Relaxed structures: Zr2Ti2Ge3Si5

In Zr2Ti2Ge3Si5, every Ge atom was replaced by Hf or Pt. Each began in the structure of Zr2Ti2Ge3Si5, and the atoms and the lattice relaxed within its symmetry.

Zr2Ti2Ge3Si5 (C2), relaxed in PBEsol (VASP):
{"group": "C2", "cell": {"a": 8.828, "b": 8.54, "c": 4.986, "beta": 90.01}, "sites": [["Ge", "2a", 0, 0.8357, 0], ["Ge", "4c", 0.2475, 0.4113, 0.7429], ["Si", "2a", 0, 0.1633, 0], ["Si", "2b", 0, 0.3361, 0.5], ["Si", "2b", 0, 0.6572, 0.5], ["Si", "4c", 0.2496, 0.0927, 0.7525], ["Ti", "4c", 0.2482, 0.249, 0.2509], ["Zr", "2a", 0, 0.4995, 0], ["Zr", "2b", 0, 0.0023, 0.5]]}

Zr2Ti2Hf3Si5 (C2), unstable to distortion according to a learned potential, relaxed in PBEsol (VASP):
{"group": "C2", "cell": {"a": 9.488, "b": 8.473, "c": 5.13, "beta": 90.67}, "sites": [["Hf", "2a", 0, 0.0866, 0], ["Hf", "4c", 0.2442, 0.6666, 0.2657], ["Si", "2a", 0, 0.7694, 0], ["Si", "2b", 0, 0.2554, 0.5], ["Si", "2b", 0, 0.5704, 0.5], ["Si", "4c", 0.2485, 0.4966, 0.7482], ["Ti", "4c", 0.2484, 0.8196, 0.7681], ["Zr", "2a", 0, 0.4397, 0], ["Zr", "2b", 0, 0.9128, 0.5]]}

Zr2Ti2Pt3Si5 (C2), unstable to distortion according to a learned potential, relaxed in PBEsol (VASP):
{"group": "C2", "cell": {"a": 8.92, "b": 7.976, "c": 5.312, "beta": 93.62}, "sites": [["Pt", "2a", 0, 0.1224, 0], ["Pt", "4c", 0.247, 0.1559, 0.7113], ["Si", "2a", 0, 0.7999, 0], ["Si", "2b", 0, 0.3048, 0.5], ["Si", "2b", 0, 0.608, 0.5], ["Si", "4c", 0.2261, 0.9535, 0.1533], ["Ti", "4c", 0.2399, 0.759, 0.7514], ["Zr", "2a", 0, 0.4671, 0], ["Zr", "2b", 0, 0.961, 0.5]]}

Zr2Ti2Pt3Si5 (C2), held on the lattice of Zr2Ti2Ge3Si5, relaxed in r2SCAN (VASP):
{"group": "C2", "cell": {"a": 8.856, "b": 8.629, "c": 5.021, "beta": 90.06}, "sites": [["Pt", "2a", 0, 0.1494, 0], ["Pt", "4c", 0.2395, 0.6115, 0.2496], ["Si", "2a", 0, 0.8349, 0], ["Si", "2b", 0, 0.3327, 0.5], ["Si", "2b", 0, 0.6623, 0.5], ["Si", "4c", 0.2498, 0.4023, 0.7407], ["Ti", "4c", 0.2428, 0.7543, 0.749], ["Zr", "2a", 0, 0.4841, 0], ["Zr", "2b", 0, 0.0006, 0.5]]}

Zr2Ti2Pt3Si5 (C2), held on the lattice of Zr2Ti2Ge3Si5, relaxed in PBEsol (VASP):
{"group": "C2", "cell": {"a": 8.828, "b": 8.541, "c": 4.986, "beta": 90.01}, "sites": [["Pt", "2a", 0, 0.8494, 0], ["Pt", "4c", 0.2403, 0.3898, 0.7516], ["Si", "2a", 0, 0.1674, 0], ["Si", "2b", 0, 0.3387, 0.5], ["Si", "2b", 0, 0.669, 0.5], ["Si", "4c", 0.2498, 0.0937, 0.7415], ["Ti", "4c", 0.2434, 0.2465, 0.252], ["Zr", "2a", 0, 0.5159, 0], ["Zr", "2b", 0, 0.9996, 0.5]]}
